Crystal record: Hf2TiAl3C2 (P3m1)

Hf2TiAl3C2 was built from Hf2TiCr3C2 (P3m1; itself made from TiCr3Al2C2 by substitution) by replacing Cr by Al.

VASP relaxed the cell in PBEsol, with PBE PAW potentials (C, Al, Ti_sv, Hf_pv), a 520 eV cutoff, Gaussian smearing of 0.1 eV. A copy was also relaxed with the machine-learned potential PET-OMat-S.

Computing times, on virtual CPUs of a shared Intel Xeon server
Method | k-points | One run
PBEsol (VASP) | 14×14×3 | 2.6 min on 1 CPU
RPA@PBEsol (VASP) | n/a | 71 min on 16 CPUs
PET-OMat-S | n/a | under 1 s on 1 CPU
One run is the wall time to compute the 8-atom cell from scratch, at fixed geometry with those k-points, plus any analysis of its bands, orbitals and charges, which differs between methods. The RPA's time for a cell covers about twenty starts of its program, on the primitive cell and several k-meshes, which count as one run.

The formation energy's elemental references include diamond-cubic C. The density of states is a broadened average over interpolated bands, and can be 20% or more from the value at the Fermi level itself.

The crystal is trigonal, P3m1 (No. 156), with a = 3.075 Å, c = 14.338 Å. Its sites are C 1c (2/3, 1/3, 0.4989), 1c (2/3, 1/3, 0.9998); Ti 1b (1/3, 2/3, 0.5758); Al 1a (0, 0, 0.4237), 1a (0, 0, 0.0733), 1b (1/3, 2/3, 0.9270); Hf 1b (1/3, 2/3, 0.2493), 1a (0, 0, 0.7521).

Formation energy (eV/atom): PBEsol gives −0.076, PET-OMat-S gives −0.094
Volume per atom (Å³): PBEsol gives 14.68, PET-OMat-S gives 15.01
Bulk modulus (GPa): PET-OMat-S gives 116
Density of states at E_F (states/eV per atom): PBEsol gives 0.62

It has no band gap in PBEsol.

At 0 K, PET-OMat-S finds no imaginary vibration in a supercell of 32 atoms. The RPA's numerical error is about 5 meV per atom in a crystal with a clear gap and 15 in one without (40 in a magnetic metal), or at times three times that, so it doesn't resolve smaller differences. In RPA@PBEsol (VASP), at the PBEsol geometry and so with some strain energy, this crystal's formation energy from the elements is −0.103 eV/atom.